Relaxed structures: Na2AuAs

One point defect at a time was put into Na2AuAs: Na vacancy; Au vacancy. The perfect cell has 32 atoms. Its lattice was held, and the atoms relaxed.

A neutral Na vacancy in Na2AuAs (Cmcm), 32-atom cell, spin-polarized, relaxed in PBE (Quantum ESPRESSO):
31
Lattice="0 7.0809 -5.9172 0 7.0809 5.9172 8.9273 0 5.9172" pbc="T T T"
As 0.061 8.603 -4.399
Au 4.419 7.035 -2.949
Na 2.829 4.618 -1.479
Na 1.584 8.198 -1.479
Au 0.037 3.603 0.043
Au 4.419 7.035 -0.009
Au 0.028 10.642 -0.02
Na 6.167 9.451 1.172
Na 7.325 6.07 1.318
Na 2.905 2.416 1.445
As 0.061 8.603 1.44
As 4.504 4.994 1.484
Na 1.641 6 1.497
Na 2.905 9.497 1.513
As 4.504 12.075 1.474
Na 1.641 13.081 1.462
Au 4.473 7.06 2.948
Au 0.037 10.684 2.915
Au 0.028 3.561 2.979
As 4.442 2.001 4.438
Na 2.845 4.625 4.438
Na 6.099 4.638 4.438
As 8.917 5.606 4.438
Na 7.269 8.207 4.438
Na 1.245 8.252 4.438
As 4.363 9.083 4.438
Na 6.058 11.665 4.438
Au 4.473 7.06 5.928
Na 7.325 6.07 7.558
Na 6.167 9.451 7.703
As 8.9 5.612 10.355

A neutral Au vacancy in Na2AuAs (Cmcm), 32-atom cell, spin-polarized, relaxed in PBE (Quantum ESPRESSO):
{"group": "C2/m", "cell": {"a": 11.834, "b": 17.855, "c": 9.228, "beta": 129.88}, "sites": [["As", "4i", 0.2255, 0.5, 0.7048], ["As", "4i", 0.2275, 0, 0.7167], ["As", "8j", 0.0199, 0.2489, 0.7905], ["Au", "2b", 0, 0.5, 0], ["Au", "4f", 0.25, 0.25, 0.5], ["Au", "4h", 0, 0.2484, 0.5], ["Au", "4i", 0.2426, 0, 0.0034], ["Na", "8j", 0.0447, 0.4094, 0.3453], ["Na", "8j", 0.0511, 0.0897, 0.3471], ["Na", "8j", 0.2031, 0.3403, 0.154], ["Na", "8j", 0.2045, 0.159, 0.1568]]}
